Relaxed structures: Al3BSb2As2

In Al3BSb2As2, one B atom in 4 was replaced by Si or Ge. All runs used one cell of 32 atoms, in which the atoms and the lattice relaxed.

Si substituting for B in Al3BSb2As2 (Pmm2), 1 in 4, spin-polarized, relaxed in PBE (VASP):
{"group": "Fmm2", "cell": {"a": 8.279, "b": 16.286, "c": 23.332}, "sites": [["Al", "4a", 0, 0, 0.4902], ["Al", "4a", 0, 0, 0.9903], ["Al", "8c", 0, 0.2486, 0.9899], ["Al", "16e", 0.2458, 0.1258, 0.1319], ["Al", "16e", 0.2467, 0.1272, 0.3685], ["As", "8b", 0.25, 0.25, 0.3049], ["As", "8c", 0, 0.1238, 0.9276], ["As", "8c", 0, 0.1265, 0.4299], ["As", "8d", 0.2215, 0, 0.3092], ["B", "4a", 0, 0, 0.2592], ["B", "8c", 0, 0.2461, 0.2592], ["Sb", "8b", 0.25, 0.25, 0.0602], ["Sb", "8c", 0, 0.1232, 0.205], ["Sb", "8c", 0, 0.1367, 0.7004], ["Sb", "8d", 0.2494, 0, 0.5612], ["Si", "4a", 0, 0, 0.7637]]}

Ge substituting for B in Al3BSb2As2 (Pmm2), 1 in 4, spin-polarized, relaxed in PBE (VASP):
{"group": "Fmm2", "cell": {"a": 8.297, "b": 16.331, "c": 23.356}, "sites": [["Al", "4a", 0, 0, 0.4903], ["Al", "4a", 0, 0, 0.9903], ["Al", "8c", 0, 0.2481, 0.9899], ["Al", "16e", 0.2452, 0.1277, 0.3689], ["Al", "16e", 0.2453, 0.1263, 0.1316], ["As", "8b", 0.25, 0.25, 0.3048], ["As", "8c", 0, 0.1235, 0.9273], ["As", "8c", 0, 0.1271, 0.4306], ["As", "8d", 0.2141, 0, 0.311], ["B", "4a", 0, 0, 0.2594], ["B", "8c", 0, 0.2451, 0.2589], ["Ge", "4a", 0, 0, 0.7634], ["Sb", "8b", 0.25, 0.25, 0.0597], ["Sb", "8c", 0, 0.1225, 0.205], ["Sb", "8c", 0, 0.1402, 0.6989], ["Sb", "8d", 0.2493, 0, 0.5613]]}
